Computed properties of Ti3NbMo2Al4 (P1)

Ti3NbMo2Al4 was built from Ti2MoAl2 (C2/m) by replacing 25% of the Ti by Nb in an ordered pattern.

VASP relaxed the cell in r2SCAN, with PBE PAW potentials (Al, Ti_sv, Nb_sv, Mo_sv), a 450 eV cutoff, Gaussian smearing of 0.1 eV. A copy was also relaxed with the machine-learned potential PET-OMAD-S.

Computing times, on virtual CPUs of a shared Intel Xeon server
Method | k-points | One run
r2SCAN (VASP) | 7×7×5 | not given
r2SCAN (GPAW) | 7×7×5 | 7.8 min on 8 CPUs
MS-B86bl (VASP) | 7×7×5 | not given
PET-OMAD-S | n/a | under 1 s on 1 CPU
One run is the wall time to compute the 10-atom cell from scratch, at fixed geometry with those k-points, plus any analysis of its bands, orbitals and charges, which differs between methods.

The density of states is a broadened average over interpolated bands, and can be 20% or more from the value at the Fermi level itself.

Property | Method and value
Formation energy (eV/atom) | r2SCAN gives −0.308, PET-OMAD-S gives −0.260
Volume per atom (Å³) | r2SCAN gives 16.02, PET-OMAD-S gives 15.71
Bulk modulus (GPa) | PET-OMAD-S gives 135
Density of states within 0.4 eV of E_F (states/eV per atom) | r2SCAN gives 0.71

It has no band gap in r2SCAN.

At 0 K, PET-OMAD-S finds no imaginary vibration in a supercell of 80 atoms.

data_Ti3NbMo2Al4
_symmetry_space_group_name_H-M 'P1'
_symmetry_Int_Tables_number 1
_cell_length_a 5.277
_cell_length_b 5.277
_cell_length_c 6.864
_cell_angle_alpha 80.13
_cell_angle_beta 67.9
_cell_angle_gamma 64.76
loop_
_atom_site_label
_atom_site_fract_x
_atom_site_fract_y
_atom_site_fract_z
Al1 0.3431 0.8492 0.6141
Al2 0.8411 0.3527 0.6132
Al3 0.6585 0.1475 0.3889
Al4 0.1582 0.6477 0.3877
Nb1 0.2734 0.12 0.2139
Ti1 0.7765 0.6217 0.2029
Ti2 0.7262 0.8799 0.7914
Ti3 0.2246 0.3786 0.7901
Mo1 0.0007 0.0031 0.9995
Mo2 0.4977 0.4998 0.9983